Relaxed structures: LaSn

In LaSn, a fraction x of the Sn atoms was replaced by Ge. Every composition used one cell of 8 atoms with 4 of these sites, and the atoms and the lattice relaxed.

LaSn (P21/m), relaxed in HISS:
{"group": "P2_1/m", "cell": {"a": 4.836, "b": 4.407, "c": 6.454, "beta": 111.99}, "sites": [["La", "2e", 0.1365, 0.25, 0.2731], ["Sn", "2e", 0.4145, 0.25, 0.8299]]}

La4Sn3Ge (Cm), relaxed in PBEsol:
{"group": "Cm", "cell": {"a": 9.492, "b": 8.595, "c": 6.302, "beta": 112.22}, "sites": [["Ge", "2a", 0.1683, 0.5, 0.1715], ["La", "2a", 0.3046, 0, 0.7313], ["La", "2a", 0.3066, 0.5, 0.7121], ["La", "4b", 0.4426, 0.2504, 0.271], ["Sn", "2a", 0.1672, 0, 0.1729], ["Sn", "4b", 0.0841, 0.2589, 0.8351]]}

La2SnGe (Pm), relaxed in r2SCAN:
{"group": "Pm", "cell": {"a": 4.759, "b": 4.274, "c": 6.31, "beta": 112.15}, "sites": [["Ge", "1a", 0.414, 0, 0.8278], ["La", "1a", 0.1419, 0, 0.2839], ["La", "1b", 0.8653, 0.5, 0.7306], ["Sn", "1b", 0.5788, 0.5, 0.1577]]}

La2SnGe (Pm), relaxed in PBEsol:
{"group": "Pm", "cell": {"a": 4.696, "b": 4.214, "c": 6.225, "beta": 112.15}, "sites": [["Ge", "1a", 0.4143, 0, 0.8285], ["La", "1a", 0.1421, 0, 0.2841], ["La", "1b", 0.8649, 0.5, 0.73], ["Sn", "1b", 0.5786, 0.5, 0.1573]]}

La2SnGe (Pm), relaxed in HISS:
{"group": "Pm", "cell": {"a": 4.751, "b": 4.245, "c": 6.296, "beta": 112.16}, "sites": [["Ge", "1a", 0.4151, 0, 0.8307], ["La", "1a", 0.1419, 0, 0.2841], ["La", "1b", 0.865, 0.5, 0.7297], ["Sn", "1b", 0.5779, 0.5, 0.1556]]}

La2SnGe (Pm), relaxed in HSE06:
{"group": "Pm", "cell": {"a": 4.748, "b": 4.253, "c": 6.3, "beta": 112.13}, "sites": [["Ge", "1a", 0.4142, 0, 0.829], ["La", "1a", 0.1419, 0, 0.2839], ["La", "1b", 0.8652, 0.5, 0.7301], ["Sn", "1b", 0.5787, 0.5, 0.157]]}

La4SnGe3 (Cm), relaxed in PBEsol:
{"group": "Cm", "cell": {"a": 9.275, "b": 8.293, "c": 6.134, "beta": 112.27}, "sites": [["Ge", "2a", 0.3359, 0.5, 0.8473], ["Ge", "4b", 0.4153, 0.2578, 0.1625], ["La", "2a", 0.1911, 0, 0.2651], ["La", "2a", 0.1954, 0.5, 0.2821], ["La", "4b", 0.0552, 0.2504, 0.7196], ["Sn", "2a", 0.3366, 0, 0.8413]]}

LaGe (P21/m), relaxed in HISS:
{"group": "P2_1/m", "cell": {"a": 4.62, "b": 4.106, "c": 6.118, "beta": 112.17}, "sites": [["Ge", "2e", 0.4239, 0.25, 0.8472], ["La", "2e", 0.138, 0.25, 0.2765]]}
